Monoclinic Cd8TeSe4S3 from first principles

This crystal was derived from MgSe (P63mc) by making a 1 + 1 superlattice of Se and S (11-20) planes, then replacing Mg by Cd, then replacing 25% of the S by Te in an ordered pattern.

Method
VASP relaxed the cell in HSE06, with PBE PAW potentials (S, Se, Cd, Te_GW), a 450 eV cutoff, Gaussian smearing of 0.02 eV, 25% exact exchange screened at 0.2 1/Å, and energies, forces and stresses corrected to twice the k-points along each axis by r2SCAN's change. A copy was also relaxed with r2SCAN (VASP).

Computing times, on virtual CPUs of a shared Intel Xeon server
Method | k-points | One run
HSE06 (VASP) | 2×2×2 | 5.3 min on 12 CPUs
r2SCAN (VASP) | 4×4×4 | 3.9 min on 8 CPUs
mTASK (VASP) | 4×4×4 | 5.5 min on 4 CPUs
HSE12 (VASP) | 2×2×2 | 3.5 min on 12 CPUs
One run is the wall time to compute the 16-atom cell from scratch, at fixed geometry with those k-points, plus any analysis of its bands, orbitals and charges, which differs between methods. Semilocal runs correct the energies, forces and stresses of HSE06 (VASP) for a coarse k-mesh, and a single run's time leaves them out.

Spin-orbit coupling is left out of the properties listed below, though the crystal holds Te. The formation energy's elemental references include the S8 molecule. The HSE06 k-mesh is coarse, which can put its gap about 0.05 eV off.

Structure
The crystal is monoclinic (Cm). Its primitive cell in fractional coordinates:
a, b, c = 8.258, 8.258, 8.635 Å; α, β, γ = 105.12°, 105.14°, 117°
Cd 0.3266 0.3337 0.6602
Cd 0.8392 0.8163 0.6555
Cd 0.8352 0.8328 0.1752
Cd 0.3424 0.34 0.1752
Cd 0.3953 0.9268 0.3221
Cd 0.9184 0.4207 0.3391
Cd 0.4049 0.9032 0.8362
Cd 0.933 0.4313 0.8362
Te 0.6441 0.0172 0.6614
S 0.144 0.5197 0.6636
S 0.2191 0.1128 0.3319
S 0.7311 0.5986 0.3297
Se 0.149 0.5265 0.1708
Se 0.6443 0.0218 0.1708
Se 0.2316 0.1078 0.8361
Se 0.7283 0.6045 0.8361

Stability
At 0 K, the machine-learned potential SevenNet-l3i5 finds no imaginary vibration at the zone centre. Its HSE06 energy of mixing from Cd2SeS and Cd2TeSe in the Pmc21 structure is +11 meV/atom.

Properties
Method | Band gap (eV) | Formation energy (eV/atom) | Volume per atom (Å³)
HSE06 | 1.54 | −0.714 | 28.40
r2SCAN | 1.06 | −0.729 | 28.30

In HSE06 the gap is direct in this ordered cell; the valence edge is mainly Se p and Te p; the conduction edge is mainly Cd s and Se s. mTASK in the program VASP disagrees on the band gap, giving 2.24 eV. Local-orbital PBEsol in the program GPAW disagrees on the band gap, giving 0.51 eV.